Relaxed structures: HfZr3S6Se2

The amount of Te in HfZr3S6Se2 was varied, by putting it in place of one Se atom in cells of 48 and 24 atoms. In each cell the atoms and the lattice relaxed.

HfZr3S6Se2 (P2/m), relaxed in r2SCAN+rVV10:
{"group": "P2/m", "cell": {"a": 6.391, "b": 3.695, "c": 11.944, "beta": 90.13}, "sites": [["Hf", "1c", 0, 0, 0.5], ["S", "2m", 0.3294, 0, 0.3815], ["S", "2m", 0.3331, 0, 0.8799], ["S", "2n", 0.1673, 0.5, 0.1202], ["Se", "2n", 0.1639, 0.5, 0.6342], ["Zr", "1a", 0, 0, 0], ["Zr", "1e", 0.5, 0.5, 0], ["Zr", "1h", 0.5, 0.5, 0.5]]}

HfZr3S6Se2 (P2/m), relaxed in HSE06+D3(BJ):
{"group": "P2/m", "cell": {"a": 6.3, "b": 3.647, "c": 11.494, "beta": 90.16}, "sites": [["Hf", "1c", 0, 0, 0.5], ["S", "2m", 0.3305, 0, 0.3761], ["S", "2m", 0.3332, 0, 0.8752], ["S", "2n", 0.1674, 0.5, 0.125], ["Se", "2n", 0.165, 0.5, 0.6398], ["Zr", "1a", 0, 0, 0], ["Zr", "1e", 0.5, 0.5, 0], ["Zr", "1h", 0.5, 0.5, 0.5]]}

Te substituting for Se in HfZr3S6Se2 (P2/m), 12.5% Te, relaxed in r2SCAN+D3(BJ):
48
Lattice="-6.399 7.3939 0.0077 -6.399 -7.3939 0.0077 6.3847 0 12.0022" pbc="T T T"
S -5.319 -5.545 1.428
S -8.535 -3.697 1.431
S -5.331 -1.838 1.422
S -8.53 0 1.404
S -2.136 0 1.424
S -5.331 1.848 1.4
S -8.53 3.697 1.404
S -5.331 5.535 1.422
Te -7.466 1.848 4.194
Se -7.454 -1.86 4.438
Se -1.055 -1.837 4.431
Se -1.059 1.848 4.425
S -4.304 -3.695 4.634
S -4.288 -0.004 4.627
S 2.095 -0.002 4.626
S -4.288 3.701 4.627
Zr -3.205 -1.843 6.027
Hf -0.009 0.002 6.028
Zr -3.201 1.848 6.034
Hf -0.009 3.695 6.028
Zr -3.205 5.54 6.027
Zr -3.229 -5.545 6.077
Hf 0.007 -3.669 6.058
Hf -6.392 -0.028 6.066
S -2.107 -3.699 7.445
S -2.121 -0.001 7.448
S -2.121 3.698 7.448
S -8.505 0.002 7.453
Se -5.349 -1.865 7.645
Se 1.05 -1.831 7.638
Se -5.363 1.848 7.631
Se 1.012 1.848 7.639
S -1.086 1.848 10.549
S -1.078 -5.545 10.573
S 2.109 -3.692 10.56
S -1.084 -1.86 10.562
S -4.29 -0.005 10.568
S 2.127 0 10.554
S 2.127 3.697 10.554
S -1.084 5.557 10.562
Zr -0.014 -3.697 12.008
Zr -3.215 -1.85 11.998
Zr 3.184 -1.847 11.99
Zr -0.013 -0.003 11.97
Zr 6.385 0 12.001
Zr -3.217 1.848 11.976
Zr 3.19 1.848 11.99
Zr -0.013 3.7 11.97

Te substituting for Se in HfZr3S6Se2 (P2/m), 12.5% Te, relaxed in rVV10:
48
Lattice="-6.4572 7.4606 0.0061 -6.4572 -7.4606 0.0061 6.4459 0 11.985" pbc="T T T"
Zr -6.457 -3.731 0.008
Zr 0 0.001 0.002
S -5.366 -5.595 1.446
S -5.381 -1.854 1.441
S -8.608 0.001 1.418
S -2.156 0 1.445
S -5.381 1.865 1.414
S -8.608 3.729 1.418
S -5.381 5.584 1.441
S -8.613 -3.73 1.451
Te -7.534 1.865 4.159
Se -7.522 -1.873 4.391
Se -1.065 -1.857 4.385
Se -1.071 1.865 4.377
S -4.338 -3.73 4.603
S -4.327 -0.002 4.597
S 2.119 0 4.597
S -4.327 3.732 4.597
Zr -3.233 -1.856 6.009
Hf -0.005 0.001 6.012
Zr -3.225 1.865 6.022
Hf -0.005 3.729 6.012
Zr -3.233 5.586 6.009
Zr -3.254 -5.595 6.076
Hf 0.008 -3.703 6.059
Hf -6.45 -0.028 6.065
S -2.129 -3.729 7.457
S -8.586 -0.001 7.463
S -2.14 -0.002 7.453
S -2.14 3.732 7.453
Se -5.393 -1.885 7.667
Se 1.065 -1.845 7.661
Se -5.405 1.865 7.657
Se 1.021 1.865 7.661
S -1.085 -5.595 10.538
S 2.13 -3.724 10.524
S -1.092 -1.879 10.525
S -4.327 -0.007 10.53
S 2.151 0 10.518
S -1.093 1.865 10.509
S 2.151 3.731 10.518
S -1.092 5.609 10.525
Zr -0.009 -0.004 11.947
Zr -0.009 3.735 11.947
Zr -3.241 -1.867 11.982
Zr 3.216 -1.864 11.976
Zr -3.245 1.865 11.95
Zr 3.222 1.865 11.975

Te substituting for Se in HfZr3S6Se2 (P2/m), 12.5% Te, relaxed in r2SCAN+rVV10:
48
Lattice="-6.4036 7.399 0.0077 -6.4036 -7.399 0.0077 6.3893 0 12.032" pbc="T T T"
S -5.323 -5.549 1.43
S -8.54 -3.699 1.433
S -5.335 -1.84 1.424
S -8.536 0 1.406
S -2.137 0 1.425
S -5.335 1.85 1.402
S -8.536 3.7 1.406
S -5.335 5.539 1.424
Te -7.471 1.85 4.207
Se -1.056 -1.838 4.445
Se -1.06 1.85 4.44
Se -7.459 -1.861 4.453
S -4.308 -3.697 4.648
S -4.292 -0.004 4.641
S 2.095 -0.002 4.64
S -4.292 3.703 4.641
Zr -3.207 -1.845 6.043
Hf -0.01 0.002 6.044
Zr -3.203 1.85 6.05
Hf -0.01 3.697 6.044
Zr -3.207 5.544 6.043
Zr -3.232 -5.549 6.091
Hf 0.007 -3.672 6.074
Hf -6.397 -0.028 6.081
S -2.108 -3.702 7.462
S -8.512 0.003 7.47
S -2.122 -0.001 7.466
S -2.122 3.7 7.466
Se -5.368 1.85 7.648
Se -5.354 -1.867 7.663
Se 1.05 -1.833 7.655
Se 1.013 1.85 7.657
S -1.078 -5.549 10.6
S 2.111 -3.695 10.587
S -1.085 -1.861 10.589
S -4.292 -0.005 10.595
S 2.128 0 10.581
S -1.086 1.85 10.576
S 2.128 3.699 10.581
S -1.085 5.561 10.589
Zr -0.014 -3.7 12.037
Zr -3.217 -1.852 12.027
Zr 3.187 -1.848 12.019
Zr -6.417 0 12.045
Zr -0.013 -0.003 12
Zr -3.219 1.85 12.006
Zr 3.193 1.85 12.019
Zr -0.013 3.703 12

Te substituting for Se in HfZr3S6Se2 (P2/m), 12.5% Te, relaxed in HSE06+D3(BJ):
48
Lattice="-6.3107 7.2948 0.0068 -6.3107 -7.2948 0.0068 6.2978 0 11.5697" pbc="T T T"
Zr -6.309 -3.648 0.014
Zr 0.002 0 0.007
S -5.241 -5.471 1.439
S -8.419 -3.647 1.442
S -5.257 -1.81 1.432
S -8.413 0.001 1.409
S -2.108 0 1.435
S -5.258 1.824 1.406
S -8.413 3.646 1.409
S -5.257 5.458 1.432
Te -7.367 1.824 3.992
Se -7.354 -1.829 4.206
Se -1.043 -1.819 4.199
Se -1.05 1.824 4.19
S -4.234 -3.65 4.396
S -4.227 -0.003 4.39
S 2.076 0.003 4.389
S -4.227 3.65 4.39
Hf 0.006 -3.621 5.845
Zr -3.162 -1.819 5.8
Hf -0.009 0.002 5.8
Zr -3.159 1.824 5.807
Hf -0.009 3.645 5.8
Zr -3.162 5.467 5.8
Zr -3.185 -5.471 5.863
Hf -6.305 -0.026 5.852
S -2.089 -3.644 7.242
S -8.399 -0.004 7.249
S -2.099 -0.001 7.232
S -2.099 3.649 7.232
Se -5.267 -1.845 7.43
Se 1.044 -1.802 7.423
Se -5.277 1.824 7.424
Se 0.998 1.824 7.424
S -1.059 -5.471 10.142
S 2.081 -3.64 10.128
S -1.068 -1.838 10.128
S -4.229 -0.007 10.135
S 2.103 0.001 10.121
S -1.069 1.824 10.112
S 2.103 3.646 10.121
S -1.068 5.485 10.128
Zr -0.011 -0.004 11.538
Zr -3.172 1.824 11.541
Zr -0.011 3.651 11.538
Zr -3.169 -1.827 11.57
Zr 3.142 -1.821 11.563
Zr 3.149 1.824 11.563

Te substituting for Se in HfZr3S6Se2 (P2/m), 25% Te, relaxed in r2SCAN+D3(BJ):
24
Lattice="-6.4113 3.7079 0.0115 6.4113 3.7079 -0.0115 0.0212 -3.7079 -12.0901" pbc="T T T"
S 1.093 -1.854 -10.698
S -2.116 -0.005 -10.705
S 4.295 0.005 -10.716
S 1.098 1.854 -10.711
Te -1.056 1.854 -7.852
Se 5.371 1.854 -7.596
S 2.124 0.001 -7.389
S 2.124 3.707 -7.389
Hf 0.023 -0.021 -5.97
Zr 3.213 1.854 -6.011
Hf 0.023 3.729 -5.97
Zr -3.202 1.854 -5.95
S -2.098 0.003 -4.578
S -2.098 3.705 -4.578
Se -5.36 1.854 -4.365
Se 1.053 1.854 -4.402
S -1.068 1.854 -1.466
S -4.275 3.711 -1.459
S 2.137 3.705 -1.471
S -1.071 5.562 -1.46
Zr 0.002 0.002 -0.041
Zr -3.204 1.854 -0.04
Zr 3.205 1.854 -0.045
Zr 0.002 3.706 -0.041

Te substituting for Se in HfZr3S6Se2 (P2/m), 25% Te, relaxed in rVV10:
24
Lattice="-6.4686 3.7415 0.0096 6.4686 3.7415 -0.0096 0.0179 -3.7415 -12.0722" pbc="T T T"
S 1.1 -1.871 -10.661
S -2.138 -0.003 -10.669
S 4.33 0.003 -10.679
S 1.103 1.871 -10.674
Te -1.076 1.871 -7.875
Se 5.417 1.871 -7.621
S 2.14 0.003 -7.399
S 2.14 3.739 -7.399
Hf 0.023 -0.023 -5.957
Zr 3.236 1.871 -6.013
Hf 0.023 3.765 -5.957
Zr -3.22 1.871 -5.936
S -2.123 0.003 -4.551
S -2.123 3.739 -4.551
Se 1.064 1.871 -4.358
Se -5.412 1.871 -4.323
S -1.078 1.871 -1.484
S -4.311 3.743 -1.478
S 2.158 3.74 -1.488
S -1.08 5.612 -1.479
Zr 0.003 0.004 -0.043
Zr -3.233 1.871 -0.034
Zr 3.233 1.871 -0.048
Zr 0.003 3.738 -0.043

Te substituting for Se in HfZr3S6Se2 (P2/m), 25% Te, relaxed in r2SCAN+rVV10:
24
Lattice="-6.4159 3.7103 0.0107 6.4159 3.7103 -0.0107 0.0197 -3.7103 -12.1224" pbc="T T T"
S 1.093 -1.855 -10.729
S -2.119 -0.005 -10.736
S 4.297 0.005 -10.747
S 1.098 1.855 -10.742
Te -1.058 1.855 -7.87
Se 5.374 1.855 -7.611
S 2.124 0.001 -7.406
S 2.124 3.709 -7.406
Hf 0.021 -0.021 -5.985
Zr -3.205 1.855 -5.965
Zr 3.214 1.855 -6.025
Hf 0.021 3.731 -5.985
S -2.101 0.003 -4.592
S -2.101 3.707 -4.592
Se -5.366 1.855 -4.379
Se 1.052 1.855 -4.414
S -1.068 1.855 -1.469
S -4.277 3.714 -1.463
S 2.138 3.707 -1.474
S -1.071 5.565 -1.463
Zr 0.002 0.002 -0.042
Zr -3.206 1.855 -0.043
Zr 3.208 1.855 -0.046
Zr 0.002 3.708 -0.042

Te substituting for Se in HfZr3S6Se2 (P2/m), 25% Te, relaxed in HSE06+D3(BJ):
24
Lattice="-6.3191 3.654 0.0076 6.3191 3.654 -0.0076 0.0143 -3.654 -11.653" pbc="T T T"
S -2.095 -0.008 -10.254
S 4.224 0.008 -10.262
S 1.079 1.827 -10.258
S 1.071 -1.827 -10.241
Te -1.047 1.827 -7.627
Se 5.289 1.827 -7.399
S 2.096 -0.005 -7.199
S 2.096 3.659 -7.199
Hf 0.017 -0.02 -5.759
Zr 3.162 1.827 -5.809
Hf 0.017 3.674 -5.759
Zr -3.165 1.827 -5.738
S -2.082 -0.005 -4.357
S -2.082 3.659 -4.357
Se 1.047 1.827 -4.183
Se -5.281 1.827 -4.143
S -1.05 1.827 -1.466
S 2.107 3.649 -1.467
S -4.212 3.659 -1.46
S -1.056 5.481 -1.457
Zr 0.003 0.003 -0.031
Zr -3.157 1.827 -0.04
Zr 3.159 1.827 -0.033
Zr 0.003 3.651 -0.031
